Relaxed structures: NaAgSe

In NaAgSe, every Ag atom was replaced by Li, K, Cu or Au. Each began in the structure of NaAgSe, and the atoms and the lattice relaxed within its symmetry.

NaAgSe (Cmme), relaxed in PBEsol (VASP):
{"group": "Cmme", "cell": {"a": 6.945, "b": 8.227, "c": 5.617}, "sites": [["Ag", "4f", 0.25, 0.25, 0.5], ["Na", "4a", 0.25, 0, 0], ["Se", "4g", 0, 0.25, 0.8074]]}

NaAgSe (Cmme), relaxed in N12 (VASP):
{"group": "Cmme", "cell": {"a": 6.902, "b": 8.074, "c": 5.846}, "sites": [["Ag", "4f", 0.25, 0.25, 0.5], ["Na", "4a", 0.25, 0, 0], ["Se", "4g", 0, 0.25, 0.7999]]}

NaAgSe (Cmme), relaxed in r2SCAN (GPAW) (doubtful: it relaxed to a cell whose proportions differ from the given one's by over 8%):
{"group": "Cmme", "cell": {"a": 6.921, "b": 7.784, "c": 6.061}, "sites": [["Ag", "4f", 0.25, 0.25, 0.5], ["Na", "4a", 0.25, 0, 0], ["Se", "4g", 0, 0.25, 0.7933]]}

NaAuSe (Cmme), relaxed in PBEsol (VASP) (doubtful):
{"group": "Cmme", "cell": {"a": 7.291, "b": 8.856, "c": 4.791}, "sites": [["Au", "4f", 0.25, 0.25, 0.5], ["Na", "4a", 0.25, 0, 0], ["Se", "4g", 0, 0.25, 0.8329]]}

NaAuSe (Cmme), relaxed in N12 (VASP):
{"group": "Cmme", "cell": {"a": 7.276, "b": 8.7, "c": 5.004}, "sites": [["Au", "4f", 0.25, 0.25, 0.5], ["Na", "4a", 0.25, 0, 0], ["Se", "4g", 0, 0.25, 0.8193]]}

NaAuSe (Cmme), relaxed in r2SCAN (GPAW):
{"group": "Cmme", "cell": {"a": 7.344, "b": 8.609, "c": 5.011}, "sites": [["Au", "4f", 0.25, 0.25, 0.5], ["Na", "4a", 0.25, 0, 0], ["Se", "4g", 0, 0.25, 0.8206]]}

NaKSe (Cmme), held on the lattice of NaAgSe, relaxed in PBEsol (VASP):
{"group": "Cmme", "cell": {"a": 6.945, "b": 8.228, "c": 5.617}, "sites": [["K", "4f", 0.25, 0.25, 0.5], ["Na", "4a", 0.25, 0, 0], ["Se", "4g", 0, 0.25, 0.9416]]}
